Relaxed structures: MoReS3Se

In MoReS3Se, every Mo atom was replaced by V, Ta or W. Each began in the structure of MoReS3Se, and the atoms and the lattice relaxed within its symmetry.

MoReS3Se (P3m1), spin-polarized, unstable to distortion according to a learned potential, relaxed in LDA (SIESTA):
{"group": "P3m1", "cell": {"a": 3.176, "c": 11.862}, "sites": [["Mo", "1c", "2/3", "1/3", 0.2587], ["Re", "1b", "1/3", "2/3", 0.747], ["S", "1b", "1/3", "2/3", 0.3878], ["S", "1c", "2/3", "1/3", 0.6189], ["S", "1c", "2/3", "1/3", 0.8754], ["Se", "1b", "1/3", "2/3", 0.1123]]}

VReS3Se (P3m1), spin-polarized, unstable to distortion according to a learned potential, relaxed in LDA (SIESTA) (doubtful):
{"group": "P3m1", "cell": {"a": 3.161, "c": 11.488}, "sites": [["Re", "1b", "1/3", "2/3", 0.7464], ["S", "1b", "1/3", "2/3", 0.3839], ["S", "1c", "2/3", "1/3", 0.6126], ["S", "1c", "2/3", "1/3", 0.8795], ["Se", "1b", "1/3", "2/3", 0.1173], ["V", "1c", "2/3", "1/3", 0.2603]]}

TaReS3Se (P3m1), unstable to distortion according to a learned potential, relaxed in PBE+D3(BJ) (GPAW):
{"group": "P3m1", "cell": {"a": 3.298, "c": 11.839}, "sites": [["Re", "1b", "1/3", "2/3", 0.747], ["S", "1b", "1/3", "2/3", 0.3891], ["S", "1c", "2/3", "1/3", 0.624], ["S", "1c", "2/3", "1/3", 0.87], ["Se", "1b", "1/3", "2/3", 0.1115], ["Ta", "1c", "2/3", "1/3", 0.2584]]}

TaReS3Se (P3m1), unstable to distortion according to a learned potential, relaxed in LDA (SIESTA):
{"group": "P3m1", "cell": {"a": 3.26, "c": 11.627}, "sites": [["Re", "1b", "1/3", "2/3", 0.747], ["S", "1b", "1/3", "2/3", 0.3907], ["S", "1c", "2/3", "1/3", 0.6206], ["S", "1c", "2/3", "1/3", 0.8734], ["Se", "1b", "1/3", "2/3", 0.1092], ["Ta", "1c", "2/3", "1/3", 0.259]]}

WReS3Se (P3m1), spin-polarized, unstable to distortion according to a learned potential, relaxed in LDA (SIESTA):
{"group": "P3m1", "cell": {"a": 3.182, "c": 11.873}, "sites": [["Re", "1b", "1/3", "2/3", 0.7473], ["S", "1b", "1/3", "2/3", 0.3878], ["S", "1c", "2/3", "1/3", 0.6197], ["S", "1c", "2/3", "1/3", 0.875], ["Se", "1b", "1/3", "2/3", 0.1118], ["W", "1c", "2/3", "1/3", 0.2584]]}

VReS3Se (P3m1), held on the lattice of MoReS3Se, spin-polarized, relaxed in PBE+D3(BJ) (GPAW):
{"group": "P3m1", "cell": {"a": 3.204, "c": 11.999}, "sites": [["Re", "1b", "1/3", "2/3", 0.7454], ["S", "1b", "1/3", "2/3", 0.3803], ["S", "1c", "2/3", "1/3", 0.6188], ["S", "1c", "2/3", "1/3", 0.8715], ["Se", "1b", "1/3", "2/3", 0.1232], ["V", "1c", "2/3", "1/3", 0.2609]]}

VReS3Se (P3m1), held on the lattice of MoReS3Se, spin-polarized, relaxed in LDA (SIESTA) (doubtful):
{"group": "P3m1", "cell": {"a": 3.176, "c": 11.862}, "sites": [["Re", "1b", "1/3", "2/3", 0.7457], ["S", "1b", "1/3", "2/3", 0.3807], ["S", "1c", "2/3", "1/3", 0.6166], ["S", "1c", "2/3", "1/3", 0.874], ["Se", "1b", "1/3", "2/3", 0.1219], ["V", "1c", "2/3", "1/3", 0.2611]]}
